Relaxed structures: HfFe5

One point defect at a time was put into HfFe5: Hf-on-Fe antisite (16-fold site); Hf vacancy; C interstitial. The perfect cell has 24 atoms. Its lattice was held, and the atoms relaxed.

A neutral Hf-on-Fe antisite (16-fold site) in HfFe5 (F-43m), 24-atom cell, spin-polarized, relaxed in r2SCAN:
{"group": "P-43m", "cell": {"a": 6.838}, "sites": [["Fe", "3c", 0, 0.5, 0.5], ["Fe", "4e", 0.3745, 0.3745, 0.3745], ["Fe", "12i", 0.1261, 0.1261, 0.3762], ["Hf", "1a", 0, 0, 0], ["Hf", "4e", 0.2561, 0.2561, 0.7439]]}

A neutral Hf-on-Fe antisite (16-fold site) in HfFe5 (F-43m), 24-atom cell, spin-polarized, relaxed in PBEsol:
{"group": "P-43m", "cell": {"a": 6.696}, "sites": [["Fe", "3c", 0, 0.5, 0.5], ["Fe", "4e", 0.3739, 0.3739, 0.3739], ["Fe", "12i", 0.1262, 0.1262, 0.3758], ["Hf", "1a", 0, 0, 0], ["Hf", "4e", 0.257, 0.257, 0.743]]}

A neutral Hf vacancy in HfFe5 (F-43m), 24-atom cell, spin-polarized, relaxed in r2SCAN:
{"group": "P-43m", "cell": {"a": 6.838}, "sites": [["Fe", "4e", 0.2566, 0.2566, 0.2566], ["Fe", "4e", 0.3742, 0.3742, 0.6258], ["Fe", "12i", 0.1233, 0.1233, 0.6272], ["Hf", "3c", 0, 0.5, 0.5]]}

A neutral Hf vacancy in HfFe5 (F-43m), 24-atom cell, spin-polarized, relaxed in PBEsol:
{"group": "P-43m", "cell": {"a": 6.696}, "sites": [["Fe", "4e", 0.2436, 0.2436, 0.2436], ["Fe", "4e", 0.3746, 0.3746, 0.6254], ["Fe", "12i", 0.1218, 0.1218, 0.6287], ["Hf", "3c", 0, 0.5, 0.5]]}

A neutral C interstitial in HfFe5 (F-43m), 24-atom cell, spin-polarized, relaxed in r2SCAN:
25
Lattice="0 -6.8382 0 -6.8382 0 0 0 0 -6.8382" pbc="T T T"
Fe -4.236 -5.884 -5.973
Fe -5.917 -4.203 -5.98
Fe -0.806 -2.477 -6.029
Fe -2.618 -0.665 -5.64
Fe -1.634 -5.057 -5.099
Fe -5.063 -1.648 -5.099
Fe -5.901 -5.934 -4.267
Fe -4.187 -4.22 -4.267
Fe -2.47 -2.549 -4.246
Fe -0.733 -0.812 -4.246
Hf -6.717 -3.404 -3.451
Hf -3.363 -6.758 -3.313
Fe -0.752 -5.94 -2.574
Fe -2.473 -4.246 -2.554
Fe -4.18 -2.531 -2.574
Fe -5.874 -0.809 -2.554
Fe -1.505 -1.777 -2.004
Fe -5.044 -5.076 -1.67
Fe -0.745 -4.248 -0.853
Fe -5.872 -2.538 -0.853
Fe -2.469 -5.952 -0.794
Fe -4.168 -0.814 -0.794
C -2.066 -1.217 -0.371
Hf -6.798 -6.814 -0.006
Hf -3.307 -3.323 -0.006

A neutral C interstitial in HfFe5 (F-43m), 24-atom cell, spin-polarized, relaxed in PBEsol:
25
Lattice="0 -6.6965 0 -6.6965 0 0 0 0 -6.6965" pbc="T T T"
Hf -6.656 -6.68 -6.695
Hf -3.231 -3.255 -6.695
Fe -5.791 -4.12 -5.872
Fe -0.792 -2.422 -5.897
Fe -4.134 -5.777 -5.842
Fe -2.542 -0.672 -5.525
Fe -1.602 -4.953 -5.002
Fe -4.957 -1.612 -5.002
Fe -5.778 -5.822 -4.176
Fe -4.089 -4.133 -4.176
Fe -2.431 -2.483 -4.137
Fe -0.731 -0.783 -4.137
Hf -6.57 -3.341 -3.381
Hf -3.295 -6.616 -3.226
Fe -0.715 -5.807 -2.516
Fe -2.426 -4.16 -2.501
Fe -4.103 -2.499 -2.516
Fe -5.751 -0.788 -2.501
Fe -1.46 -1.754 -1.972
Fe -4.94 -4.97 -1.612
Fe -2.408 -5.839 -0.782
Fe -0.731 -4.151 -0.834
Fe -5.76 -2.483 -0.834
Fe -4.072 -0.806 -0.782
C -2.089 -1.126 -0.442
